K2BeGeTe4 (I-4)

The starting structure is a calculated one from the Alexandria database (agm004785426).

How was it computed?
Our DFT code relaxed the cell in r2SCAN, with our DFT code's soft PAW datasets, plane waves to 500 eV, Gaussian smearing of 0.02 eV. That geometry also served for the hybrid HSE06 (our DFT code). A copy was also relaxed with PBEsol (our DFT code).

Computing times, on virtual CPUs of a shared AMD EPYC server
Method | k-points | One run
r2SCAN (our DFT code) | 5×5×5 | 59 s on 1 CPU
PBEsol (our DFT code) | 5×5×5 | 29 s on 1 CPU
rSCAN (GPAW) | 5×5×5 | not given
HSE06 (our DFT code) | 3×3×3 | 53 s on 1 CPU
DD-r2SCANH (our DFT code) | 3×3×3 | 48 s on 2 CPUs
One run is the wall time to compute the 8-atom cell from scratch, at fixed geometry with those k-points, plus any analysis of its bands, orbitals and charges, which differs between methods. One run of DD-r2SCANH (our DFT code) leaves out the run for its permittivity.

Spin-orbit coupling is left out of the properties listed below, though the crystal holds Te.

Where are the atoms?
The crystal is tetragonal (I-4). Its primitive cell in extended XYZ format, in Å:
8
Lattice="3.8775 -3.8775 4.5084 -3.8775 3.8775 4.5084 -3.8775 -3.8775 -4.5084" pbc="T T T"
Be 0 0 4.508
K 0 0 0
K -3.877 0 2.254
Ge 0 -3.877 2.254
Te 1.174 -1.93 3.552
Te -1.948 -2.704 0.956
Te -5.051 -1.948 -0.956
Te -1.93 -1.174 5.465

Be has 4 Te at 2.45 Å; Ge has 4 Te at 2.62 Å.

What does the calculation predict?
Property | r2SCAN | HSE06 | PBEsol
Band gap (eV) | 1.20 | 1.58 | 0.87
Formation energy (eV/atom) | −0.674 | n/a | −0.524
Volume per atom (Å³) | 33.89 | n/a | 32.67
Mean static permittivity | 12.3 | n/a | 14.4
Harmonic-mean electron mass (m_e) | 2.856 | n/a | 3.233

In r2SCAN the gap is indirect; the valence edge is mainly Te p; the conduction edge is mainly Te p and Ge s.

What is known of its stability?
At 0 K, r2SCAN finds no imaginary vibration at the zone centre, though PBEsol finds almost no stiffness against one strain.